Relaxed structures: SnGeSe2

One point defect at a time was put into a sheet of SnGeSe2: Ge vacancy (site 1 of 2); Sn vacancy (site 2 of 2). The perfect cell has 32 atoms. Its lattice was held, and the atoms relaxed.

A sheet of SnGeSe2, relaxed in PBEsol:
32
Lattice="-8.1423 8.3298 0 -8.1423 -8.3298 0 0 0 16.1362" pbc="T T F"
Se -9.16 -6.621 6.656
Sn -11.196 -4.597 6.664
Sn -7.125 -4.597 6.664
Se -13.231 1.709 6.656
Se -9.16 1.709 6.656
Se -5.089 1.709 6.656
Sn -11.196 3.733 6.664
Sn -7.125 3.733 6.664
Se -13.231 -2.231 6.779
Se -9.16 -2.231 6.779
Se -5.089 -2.231 6.779
Se -9.16 6.099 6.779
Ge -15.267 -0.439 6.885
Ge -11.196 -0.439 6.885
Ge -7.125 -0.439 6.885
Ge -3.053 -0.439 6.885
Ge -9.16 -6.695 9.143
Ge -13.231 1.635 9.143
Ge -9.16 1.635 9.143
Ge -5.089 1.635 9.143
Se -11.196 -4.534 9.342
Se -7.125 -4.534 9.342
Se -11.196 3.796 9.342
Se -7.125 3.796 9.342
Sn -13.231 -2.532 9.439
Sn -9.16 -2.532 9.439
Sn -5.089 -2.532 9.439
Se -15.267 -0.151 9.353
Se -11.196 -0.151 9.353
Se -7.125 -0.151 9.353
Se -3.053 -0.151 9.353
Sn -9.16 5.798 9.439

A neutral Ge vacancy (site 1 of 2) in a sheet of SnGeSe2, 32-atom cell, spin-polarized, relaxed in PBEsol:
31
Lattice="-8.1423 8.3298 0 -8.1423 -8.3298 0 0 0 16.1362" pbc="T T F"
Se -13.231 1.64 6.342
Se -9.155 -6.606 6.657
Sn -11.188 -4.56 6.68
Se -9.096 -2.299 6.677
Se -9.165 1.724 6.657
Se -5.089 1.725 6.664
Sn -7.132 3.769 6.68
Se -9.224 6.031 6.677
Sn -7.071 -4.669 6.807
Se -5.089 -2.311 6.784
Se -13.231 -2.169 6.769
Sn -11.249 3.661 6.807
Ge -7.116 -0.461 6.87
Ge -3.062 -0.461 6.87
Ge -15.147 -0.29 6.928
Ge -11.316 -0.29 6.928
Ge -5.089 1.672 9.135
Ge -9.138 -6.736 9.168
Ge -9.183 1.594 9.168
Se -11.207 -4.481 9.346
Se -15.331 -0.156 9.349
Se -11.131 -0.156 9.349
Se -7.12 -0.181 9.334
Se -3.058 -0.181 9.334
Se -7.113 3.849 9.346
Se -7.141 -4.556 9.424
Sn -9.173 -2.458 9.376
Se -11.179 3.774 9.424
Sn -9.147 5.872 9.376
Sn -5.089 -2.629 9.474
Sn -13.231 -2.471 9.451

A neutral Sn vacancy (site 2 of 2) in a sheet of SnGeSe2, 32-atom cell, relaxed in PBEsol:
31
Lattice="-8.1423 8.3298 0 -8.1423 -8.3298 0 0 0 16.1362" pbc="T T F"
Se -5.089 -2.269 6.398
Se -9.086 -6.539 6.624
Se -13.231 1.599 6.639
Se -9.234 1.791 6.624
Sn -11.172 -4.564 6.678
Se -8.986 -2.33 6.703
Se -13.231 -2.233 6.746
Se -5.089 1.793 6.675
Sn -7.148 3.766 6.678
Se -9.334 6 6.703
Sn -7.082 -4.48 6.855
Ge -6.999 -0.541 6.855
Ge -3.179 -0.541 6.855
Ge -15.205 -0.347 6.919
Ge -11.258 -0.347 6.919
Sn -11.239 3.85 6.855
Ge -9.163 -6.572 9.151
Ge -5.089 1.533 9.161
Ge -13.231 1.649 9.184
Ge -9.157 1.758 9.151
Se -7.044 -0.195 9.278
Se -3.134 -0.195 9.278
Se -11.116 -4.483 9.35
Sn -13.231 -2.478 9.406
Sn -9.026 -2.532 9.413
Se -15.269 -0.186 9.376
Se -11.193 -0.186 9.376
Se -7.204 3.846 9.35
Sn -9.294 5.798 9.413
Se -7.133 -4.67 9.455
Se -11.187 3.66 9.455
